Relaxed structures: Mn2B

In Mn2B, a fraction x of the Mn atoms was replaced by Co. Every composition used one cell of 6 atoms with 4 of these sites, and the atoms and the lattice relaxed.

Mn2B (I4/mcm), relaxed in r2SCAN+rVV10 (our DFT code):
{"group": "I4/mcm", "cell": {"a": 5.013, "c": 4.062}, "sites": [["B", "4a", 0, 0, 0.25], ["Mn", "8h", 0.1583, 0.3417, 0]]}

Mn3CoB2 (Fmm2), spin-polarized, relaxed in r2SCAN (our DFT code):
{"group": "Fmm2", "cell": {"a": 4.249, "b": 7.185, "c": 7.246}, "sites": [["B", "8b", 0.25, 0.25, 0.2506], ["Co", "4a", 0, 0, 0.3301], ["Mn", "4a", 0, 0, 0.667], ["Mn", "8c", 0, 0.1693, 0.0008]]}

Mn3CoB2 (Fmm2), spin-polarized, relaxed in PBEsol (our DFT code):
{"group": "Fmm2", "cell": {"a": 4.109, "b": 7.0, "c": 7.107}, "sites": [["B", "8b", 0.25, 0.25, 0.251], ["Co", "4a", 0, 0, 0.3364], ["Mn", "4a", 0, 0, 0.6629], ["Mn", "8c", 0, 0.1598, 0.9993]]}

Mn3CoB2 (Fmm2), spin-polarized, relaxed in r2SCAN+rVV10 (our DFT code):
{"group": "Fmm2", "cell": {"a": 4.235, "b": 7.168, "c": 7.229}, "sites": [["B", "8b", 0.25, 0.25, 0.2507], ["Co", "4a", 0, 0, 0.3302], ["Mn", "4a", 0, 0, 0.6666], ["Mn", "8c", 0, 0.1689, 0.0009]]}

MnCoB (Ima2), spin-polarized, relaxed in PBEsol (our DFT code):
{"group": "Ima2", "cell": {"a": 4.109, "b": 5.002, "c": 5.004}, "sites": [["B", "4a", 0, 0, 0.248], ["Co", "4b", 0.25, 0.1623, 0.9161], ["Mn", "4b", 0.25, 0.6591, 0.0858]]}

MnCoB (Ima2), spin-polarized, relaxed in AM05 (VASP):
{"group": "Ima2", "cell": {"a": 4.098, "b": 4.997, "c": 4.997}, "sites": [["B", "4a", 0, 0, 0.2478], ["Co", "4b", 0.25, 0.1622, 0.9156], ["Mn", "4b", 0.25, 0.6588, 0.0866]]}

MnCoB (Ima2), spin-polarized, relaxed in r2SCAN+rVV10 (our DFT code):
{"group": "Ima2", "cell": {"a": 4.216, "b": 5.116, "c": 5.104}, "sites": [["B", "4a", 0, 0, 0.2471], ["Co", "4b", 0.25, 0.176, 0.9149], ["Mn", "4b", 0.25, 0.6647, 0.088]]}

MnCoB (Ima2), spin-polarized, relaxed in HSE06 (our DFT code):
{"group": "Ima2", "cell": {"a": 4.246, "b": 5.298, "c": 5.212}, "sites": [["B", "4a", 0, 0, 0.2541], ["Co", "4b", 0.25, 0.6762, 0.0856], ["Mn", "4b", 0.25, 0.1688, 0.9103]]}

MnCoB (Ima2), spin-polarized, relaxed in LDA (CP2K):
{"group": "Ima2", "cell": {"a": 4.101, "b": 4.949, "c": 4.956}, "sites": [["B", "4a", 0, 0, 0.2478], ["Co", "4b", 0.25, 0.1639, 0.9165], ["Mn", "4b", 0.25, 0.6602, 0.0856]]}

MnCo3B2 (Fmm2), spin-polarized, relaxed in r2SCAN+rVV10 (our DFT code):
{"group": "Fmm2", "cell": {"a": 4.178, "b": 7.158, "c": 7.064}, "sites": [["B", "8b", 0.25, 0.25, 0.245], ["Co", "4a", 0, 0, 0.6713], ["Co", "8c", 0, 0.1663, 0.9994], ["Mn", "4a", 0, 0, 0.3399]]}

Co2B (I4/mcm), spin-polarized, relaxed in AM05 (VASP):
{"group": "I4/mcm", "cell": {"a": 4.897, "c": 4.158}, "sites": [["B", "4a", 0, 0, 0.25], ["Co", "8h", 0.1662, 0.3338, 0.5]]}
